Crystal record: H2InBr5 (P1)

H2InBr5 was derived from H2GaCl5 (P1) by replacing Ga by In, then replacing Cl by Br.

Method
r2SCAN+D3(BJ): meta-GGA DFT (our DFT code), gave the structure
HSE06+D3(BJ): hybrid DFT (VASP), at the r2SCAN+D3(BJ) geometry
rVV10: plane-wave DFT (our DFT code), relaxed for itself

Computing times, on virtual CPUs of a shared Intel Xeon server
Method | k-points | One run
r2SCAN+D3(BJ) (our DFT code) | 5×4×4 | 4 min on 1 CPU
rVV10 (our DFT code) | 5×4×4 | 2.3 min on 1 CPU
M11 (VASP) | 3×2×2 | not given
HSE06+D3(BJ) (VASP) | 3×2×2 | not given
One run is the wall time to compute the 8-atom cell from scratch, at fixed geometry with those k-points, plus any analysis of its bands, orbitals and charges, which differs between methods.

The formation energy's elemental references include the Br2 molecule.

Structure
{"space_group": "P1 (No. 1)", "abc_angstrom": [5.43, 6.902, 7.089], "angles": [84.46, 68.03, 68.16], "sites": [["H", "1a", 0.5386, 0.0928, 0.7949], ["H", "1a", 0.527, 0.3871, 0.4219], ["Br", "1a", 0.0152, 0.1274, 0.305], ["Br", "1a", 0.451, 0.9143, 0.7013], ["Br", "1a", 0.8293, 0.671, 0.0903], ["Br", "1a", 0.2292, 0.5144, 0.5082], ["Br", "1a", 0.6299, 0.2652, 0.8814], ["In", "1a", 0.9856, 0.9707, 0.0175]]}

Properties
Property | Method and value
Band gap (eV) | r2SCAN+D3(BJ) gives 3.26, HSE06+D3(BJ) gives 4.02, rVV10 gives 2.21
Formation energy (eV/atom) | r2SCAN+D3(BJ) gives −0.756, rVV10 gives −0.689
Volume per atom (Å³) | r2SCAN+D3(BJ) gives 28.55, rVV10 gives 27.62
Bulk modulus (GPa) | rVV10 gives 10

In r2SCAN+D3(BJ) the gap is direct; the valence edge is mainly Br p; the conduction edge is mainly In s and Br p. M11 typically makes a semiconductor's gap 4.2 eV too wide. The hybrid M11 in the program VASP disagrees on the band gap, giving 8.85 eV. The cohesive energies that follow leave out zero-point motion and spin-orbit coupling. Auxiliary-field quantum Monte Carlo (AFQMC, in our DFT code with VASP) gives a cohesive energy of 2.39 ± 0.09 eV/atom at the r2SCAN+D3(BJ) geometry, while PBEsol gives 2.42, r2SCAN gives 2.30, Hartree-Fock gives 1.41 and the RPA on Hartree-Fock's orbitals gives 2.11.

Stability
At 0 K, r2SCAN+D3(BJ) finds no imaginary vibration at the zone centre.